Relaxed structures: Sc2Mn3Al

One point defect at a time was put into Sc2Mn3Al: Al vacancy; Mn-on-Al antisite; Mn vacancy. The perfect cell has 24 atoms. Its lattice was held, and the atoms relaxed.

Sc2Mn3Al (R-3m), relaxed in r2SCAN+rVV10:
{"group": "R-3m", "cell": {"a": 4.856, "c": 12.708}, "sites": [["Al", "3a", 0, 0, 0], ["Mn", "9d", 0, 0.5, 0.5], ["Sc", "6c", 0, 0, 0.3816]]}

A neutral Al vacancy in Sc2Mn3Al (R-3m), 24-atom cell, relaxed in r2SCAN:
{"group": "R-3m", "cell": {"a": 9.737, "c": 12.733}, "sites": [["Al", "9e", 0, 0.5, 0], ["Mn", "18g", 0, 0.2526, 0.5], ["Mn", "18h", 0.0804, 0.1609, 0.1718], ["Sc", "6c", 0, 0, 0.3812], ["Sc", "18h", 0.0058, 0.5029, 0.6182]]}

A neutral Al vacancy in Sc2Mn3Al (R-3m), 24-atom cell, relaxed in PBEsol:
{"group": "R-3m", "cell": {"a": 9.664, "c": 12.644}, "sites": [["Al", "9e", 0, 0.5, 0], ["Mn", "18g", 0, 0.2528, 0.5], ["Mn", "18h", 0.0803, 0.1606, 0.1709], ["Sc", "6c", 0, 0, 0.3811], ["Sc", "18h", 0.0055, 0.5028, 0.6187]]}

A neutral Al vacancy in Sc2Mn3Al (R-3m), 24-atom cell, relaxed in r2SCAN+rVV10:
{"group": "R-3m", "cell": {"a": 9.712, "c": 12.708}, "sites": [["Al", "9e", 0, 0.5, 0], ["Mn", "18g", 0, 0.2526, 0.5], ["Mn", "18h", 0.0804, 0.1608, 0.1715], ["Sc", "6c", 0, 0, 0.3811], ["Sc", "18h", 0.0061, 0.503, 0.6184]]}

A neutral Mn-on-Al antisite in Sc2Mn3Al (R-3m), 24-atom cell, spin-polarized, relaxed in r2SCAN (doubtful):
{"group": "R-3m", "cell": {"a": 9.737, "c": 12.733}, "sites": [["Al", "9e", 0, 0.5, 0], ["Mn", "3a", 0, 0, 0], ["Mn", "18g", 0, 0.2401, 0.5], ["Mn", "18h", 0.0856, 0.1713, 0.1605], ["Sc", "6c", 0, 0, 0.3748], ["Sc", "18h", 0.0008, 0.5004, 0.38]]}

A neutral Mn-on-Al antisite in Sc2Mn3Al (R-3m), 24-atom cell, spin-polarized, relaxed in PBEsol:
{"group": "R-3m", "cell": {"a": 9.664, "c": 12.644}, "sites": [["Al", "9e", 0, 0.5, 0], ["Mn", "3a", 0, 0, 0], ["Mn", "18g", 0, 0.2513, 0.5], ["Mn", "18h", 0.0836, 0.1672, 0.1628], ["Sc", "6c", 0, 0, 0.3809], ["Sc", "18h", 0.0028, 0.5014, 0.6201]]}

A neutral Mn-on-Al antisite in Sc2Mn3Al (R-3m), 24-atom cell, spin-polarized, relaxed in r2SCAN+rVV10 (doubtful):
{"group": "R-3m", "cell": {"a": 9.712, "c": 12.708}, "sites": [["Al", "9e", 0, 0.5, 0], ["Mn", "3a", 0, 0, 0], ["Mn", "18g", 0, 0.2413, 0.5], ["Mn", "18h", 0.0856, 0.1711, 0.1603], ["Sc", "6c", 0, 0, 0.3748], ["Sc", "18h", 0.0006, 0.5003, 0.3798]]}

A neutral Mn vacancy in Sc2Mn3Al (R-3m), 24-atom cell, relaxed in r2SCAN:
{"group": "C2/m", "cell": {"a": 10.181, "b": 9.737, "c": 7.044, "beta": 93.54}, "sites": [["Al", "4h", 0, 0.2518, 0.5], ["Al", "4i", 0.2494, 0, 0.9938], ["Mn", "2a", 0, 0, 0], ["Mn", "4f", 0.25, 0.25, 0.5], ["Mn", "8j", 0.1238, 0.1224, 0.2463], ["Mn", "8j", 0.1375, 0.3796, 0.2666], ["Sc", "4i", 0.1265, 0, 0.6163], ["Sc", "4i", 0.1337, 0.5, 0.6158], ["Sc", "8j", 0.1192, 0.2494, 0.8822]]}

A neutral Mn vacancy in Sc2Mn3Al (R-3m), 24-atom cell, relaxed in PBEsol:
{"group": "C2/m", "cell": {"a": 10.108, "b": 9.664, "c": 6.992, "beta": 93.56}, "sites": [["Al", "4h", 0, 0.2514, 0.5], ["Al", "4i", 0.2497, 0.5, 0.0038], ["Mn", "2a", 0, 0, 0], ["Mn", "4f", 0.25, 0.25, 0.5], ["Mn", "8j", 0.1244, 0.1245, 0.2466], ["Mn", "8j", 0.1354, 0.3792, 0.2634], ["Sc", "4i", 0.1269, 0, 0.6175], ["Sc", "4i", 0.1341, 0.5, 0.6141], ["Sc", "8j", 0.1194, 0.2496, 0.8816]]}

A neutral Mn vacancy in Sc2Mn3Al (R-3m), 24-atom cell, relaxed in r2SCAN+rVV10:
{"group": "C2/m", "cell": {"a": 10.159, "b": 9.712, "c": 7.027, "beta": 93.57}, "sites": [["Al", "4h", 0, 0.2517, 0.5], ["Al", "4i", 0.2496, 0, 0.9942], ["Mn", "2a", 0, 0, 0], ["Mn", "4f", 0.25, 0.25, 0.5], ["Mn", "8j", 0.1239, 0.1227, 0.2463], ["Mn", "8j", 0.1367, 0.3798, 0.2658], ["Sc", "4i", 0.1266, 0, 0.6166], ["Sc", "4i", 0.1336, 0.5, 0.6157], ["Sc", "8j", 0.1191, 0.2497, 0.8822]]}
